Relaxed structures: Sr2Pt3AuGe4

One point defect at a time was put into Sr2Pt3AuGe4: Ge vacancy (site 2 of 3); Pt vacancy (4-fold site); Pt vacancy (5-fold site). The perfect cell has 30 atoms. Its lattice was held, and the atoms relaxed.

A neutral Ge vacancy (site 2 of 3) in Sr2Pt3AuGe4 (P-4m2), 30-atom cell, relaxed in r2SCAN:
{"group": "C222", "cell": {"a": 6.32, "b": 18.96, "c": 10.059}, "sites": [["Au", "2b", 0, 0.5, 0], ["Au", "4g", 0, 0.1596, 0], ["Ge", "2c", 0, 0.5, 0.5], ["Ge", "4h", 0, 0.1659, 0.5], ["Ge", "4h", 0, 0.3248, 0.5], ["Ge", "4k", 0.25, 0.25, 0.1178], ["Ge", "8l", 0.2473, 0.0786, 0.861], ["Pt", "2a", 0, 0, 0], ["Pt", "4g", 0, 0.3437, 0], ["Pt", "4k", 0.25, 0.25, 0.3686], ["Pt", "8l", 0.2363, 0.4112, 0.6166], ["Sr", "4k", 0.25, 0.25, 0.7566], ["Sr", "8l", 0.2448, 0.0819, 0.2639]]}

A neutral Ge vacancy (site 2 of 3) in Sr2Pt3AuGe4 (P-4m2), 30-atom cell, relaxed in PBEsol:
{"group": "C222", "cell": {"a": 6.266, "b": 18.797, "c": 10.034}, "sites": [["Au", "2b", 0, 0.5, 0], ["Au", "4g", 0, 0.1591, 0], ["Ge", "2c", 0, 0.5, 0.5], ["Ge", "4h", 0, 0.1664, 0.5], ["Ge", "4h", 0, 0.3254, 0.5], ["Ge", "4k", 0.25, 0.25, 0.1176], ["Ge", "8l", 0.2477, 0.0786, 0.8603], ["Pt", "2a", 0, 0, 0], ["Pt", "4g", 0, 0.3432, 0], ["Pt", "4k", 0.25, 0.25, 0.3674], ["Pt", "8l", 0.2387, 0.412, 0.6164], ["Sr", "4k", 0.25, 0.25, 0.756], ["Sr", "8l", 0.2452, 0.082, 0.2639]]}

A neutral Pt vacancy (4-fold site) in Sr2Pt3AuGe4 (P-4m2), 30-atom cell, relaxed in r2SCAN:
{"group": "C222", "cell": {"a": 6.32, "b": 18.96, "c": 10.059}, "sites": [["Au", "2b", 0, 0.5, 0], ["Au", "4g", 0, 0.1609, 0], ["Ge", "2c", 0, 0.5, 0.5], ["Ge", "2d", 0, 0, 0.5], ["Ge", "4h", 0, 0.1643, 0.5], ["Ge", "4h", 0, 0.3358, 0.5], ["Ge", "4k", 0.25, 0.25, 0.1383], ["Ge", "8l", 0.2254, 0.4094, 0.8714], ["Pt", "4g", 0, 0.3216, 0], ["Pt", "4k", 0.25, 0.25, 0.3875], ["Pt", "8l", 0.2493, 0.4177, 0.6231], ["Sr", "4k", 0.25, 0.25, 0.7406], ["Sr", "8l", 0.2433, 0.0816, 0.2472]]}

A neutral Pt vacancy (4-fold site) in Sr2Pt3AuGe4 (P-4m2), 30-atom cell, relaxed in PBEsol:
{"group": "C222", "cell": {"a": 6.266, "b": 18.797, "c": 10.034}, "sites": [["Au", "2b", 0, 0.5, 0], ["Au", "4g", 0, 0.1629, 0], ["Ge", "2c", 0, 0.5, 0.5], ["Ge", "2d", 0, 0, 0.5], ["Ge", "4h", 0, 0.1641, 0.5], ["Ge", "4h", 0, 0.336, 0.5], ["Ge", "4k", 0.25, 0.25, 0.1394], ["Ge", "8l", 0.2284, 0.41, 0.8722], ["Pt", "4g", 0, 0.3222, 0], ["Pt", "4k", 0.25, 0.25, 0.3866], ["Pt", "8l", 0.2498, 0.4179, 0.6251], ["Sr", "4k", 0.25, 0.25, 0.7403], ["Sr", "8l", 0.2445, 0.0819, 0.2477]]}

A neutral Pt vacancy (5-fold site) in Sr2Pt3AuGe4 (P-4m2), 30-atom cell, relaxed in r2SCAN:
29
Lattice="4.469 4.469 0 -8.9379 4.469 0 0 0 10.0587" pbc="T T T"
Pt -4.469 4.469 0.01
Pt -0.129 4.592 0.002
Au -2.234 6.703 0.013
Pt -4.34 8.815 0.002
Ge 2.234 4.469 1.13
Ge -6.638 4.414 1.418
Ge -2.299 4.524 1.418
Sr 0 2.234 2.448
Sr -4.488 2.247 2.6
Sr -4.45 6.691 2.6
Pt 2.234 4.469 3.587
Pt -2.161 4.399 3.923
Pt -6.777 4.539 3.923
Ge -0.124 0.097 5.035
Ge -2.142 2.11 5.026
Ge 2.142 2.359 5.026
Ge 0.124 4.372 5.035
Ge -4.469 4.469 5.039
Ge -2.234 6.703 5.038
Pt 0.06 6.646 6.177
Pt -4.529 6.761 6.177
Sr -2.182 4.427 7.445
Sr -6.756 4.511 7.445
Sr 2.234 4.469 7.606
Ge -4.542 2.319 8.669
Ge -4.396 6.619 8.669
Ge 0 2.234 9.023
Au -2.37 2.358 10.053
Au -6.568 6.579 10.053

A neutral Pt vacancy (5-fold site) in Sr2Pt3AuGe4 (P-4m2), 30-atom cell, relaxed in PBEsol:
29
Lattice="4.4304 4.4304 0 -8.8608 4.4304 0 0 0 10.0344" pbc="T T T"
Pt -4.43 4.43 0.009
Au -2.215 6.646 0.013
Ge 2.215 4.43 1.132
Ge -6.583 4.378 1.417
Ge -2.278 4.483 1.417
Sr 0 2.215 2.43
Sr -4.444 2.224 2.598
Sr -4.417 6.637 2.598
Pt 2.215 4.43 3.589
Pt -2.147 4.366 3.897
Pt -6.714 4.495 3.897
Ge -0.111 0.12 5.038
Ge -2.1 2.105 5.032
Ge 2.1 2.326 5.032
Ge 0.111 4.31 5.038
Ge -4.43 4.43 5.028
Ge -2.215 6.646 5.025
Pt 0.063 6.583 6.169
Pt -4.493 6.708 6.169
Sr -2.173 4.396 7.43
Sr -6.688 4.464 7.43
Sr 2.215 4.43 7.588
Ge -4.499 2.297 8.639
Ge -4.361 6.564 8.639
Ge 0 2.215 8.962
Au -2.343 2.336 10.027
Pt -0.127 4.558 10.032
Au -6.518 6.525 10.027
Pt -4.303 8.733 10.032
